Computed properties of Sc2Ti2CrAl3 (I-4m2)

Sc2Ti2CrAl3 was built from Sc4MoAl3 (I4/mmm) by replacing 50% of the Sc by Ti in an ordered pattern, then replacing Mo by Cr.

r2SCAN: meta-GGA DFT (our DFT code), gave the structure
HSE06: hybrid DFT (our DFT code), relaxed for itself
PBEsol: plane-wave DFT (our DFT code), relaxed for itself
RPA@r2SCAN: random-phase approximation (VASP), at the r2SCAN geometry

Computing times, on virtual CPUs of a shared AMD EPYC server
Method | k-points | One run
r2SCAN (our DFT code) | 9×9×9 | 78 s on 1 CPU
r2SCAN (VASP) | 9×9×9 | not given
PBEsol (our DFT code) | 9×9×9 | 43 s on 1 CPU
HSE06 (our DFT code) | 9×9×9 | 65 s on 12 CPUs
RPA@r2SCAN (VASP) | n/a | not given
One run is the wall time to compute the 8-atom cell from scratch, at fixed geometry with those k-points, plus any analysis of its bands, orbitals and charges, which differs between methods. The RPA's time for a cell covers about twenty starts of its program, on the primitive cell and several k-meshes, which count as one run.

The properties listed below are for a state with no moment on Cr. The RPA's numerical error is about 5 meV per atom in a crystal with a clear gap and 15 in one without, or at times three times that, so it doesn't resolve smaller differences. Its formation energies count from magnetic elements whose own energies can be 0.1 to 0.2 eV per atom off. HSE06 tends to make a metal's bands too wide and its moments too large, so a GGA is often nearer to measurement. The density of states is a broadened average over interpolated bands, and can be 20% or more from the value at the Fermi level itself.

The crystal is tetragonal (I-4m2). Its primitive cell in POSCAR format:
Sc2Ti2CrAl3
1.0
4.5707 0 0
0 4.5707 0
-2.2853 -2.2853 6.4582
Al Ti Sc Cr
3 2 2 1
Direct
0.5 0.5 0
0.2447 0.2447 0.4895
0.7553 0.7553 0.5105
0.1214 0.6214 0.2427
0.3786 0.8786 0.7573
0.8832 0.3832 0.7663
0.6168 0.1168 0.2337
0 0 0

At 0 K, the machine-learned potential PET-OMat-S finds no imaginary vibration in a supercell of 64 atoms.

Property | r2SCAN | HSE06 | PBEsol | RPA@r2SCAN
Formation energy (eV/atom) | −0.267 | −0.204 | −0.263 | −0.282
Volume per atom (Å³) | 16.86 | 16.77 | 16.49 | n/a
Density of states at E_F (states/eV per atom) | 0.52 | 0.37 | 0.58 | n/a

It has no band gap in r2SCAN, and the states at the Fermi level are mainly Ti d and Sc d. It has none in HSE06 either.